Crystal record: Ti6CuAl2 (P-62m)

Ti6CuAl2 was modelled from Ti6CoGa2 (P-62m) by replacing Co by Cu, then replacing Ga by Al.

Our DFT code relaxed the cell in r2SCAN, with our DFT code's soft PAW datasets, plane waves to 500 eV, Gaussian smearing of 0.1 eV. A copy was also relaxed with PBEsol (our DFT code), the machine-learned potential PET-MAD-S 1.6 and BEEF-vdW (VASP).

Computing times, on virtual CPUs of a shared Intel Xeon server
Method | k-points | One run
r2SCAN (our DFT code) | 5×5×10 | 1.7 min on 1 CPU
PBEsol (our DFT code) | 5×5×10 | 65 s on 1 CPU
BEEF-vdW (VASP) | 5×5×10 | not given
r2SCAN+SOC (our DFT code) | 5×5×10 | 3.6 min on 1 CPU
PET-MAD-S 1.6 | n/a | under 1 s on 1 CPU
One run is the wall time to compute the 9-atom cell from scratch, at fixed geometry with those k-points, plus any analysis of its bands, orbitals and charges, which differs between methods.

BEEF-vdW is a GGA with nonlocal correlation for dispersion forces, fitted with surface chemistry in mind. The density of states is a broadened average over interpolated bands, and can be 20% or more from the value at the Fermi level itself.

The crystal is hexagonal (P-62m). Its primitive cell in POSCAR format:
Ti6CuAl2
1.0
7.4081 0 0
-3.7041 6.4156 0
0 0 3.0932
Ti Cu Al
6 1 2
Direct
0 0.6074 0
0.6074 0 0
0.3926 0.3926 0
0 0.2673 0.5
0.2673 0 0.5
0.7327 0.7327 0.5
0 0 0
0.6667 0.3333 0.5
0.3333 0.6667 0.5

Property | r2SCAN | PBEsol | PET-MAD-S 1.6 | BEEF-vdW
Formation energy (eV/atom) | −0.226 | −0.195 | −0.216 | −0.181
Volume per atom (Å³) | 16.33 | 15.99 | 16.43 | 16.51
Bulk modulus (GPa) | 128 | 127 | 113 | n/a
Density of states within 0.4 eV of E_F (states/eV per atom) | 1.02 | 1.12 | n/a | 1.17
Shear modulus (GPa) | 71 | 63 | 59 | n/a
Debye temperature from elasticity (K) | 515 | 484 | 470 | n/a

It has no band gap in r2SCAN, and the states at the Fermi level are mainly Ti d.

At 0 K, PBEsol finds no imaginary vibration at the zone centre, though PET-MAD-S 1.6 finds it unstable, with imaginary vibration in a supercell of 36 atoms (down to 26i cm⁻¹).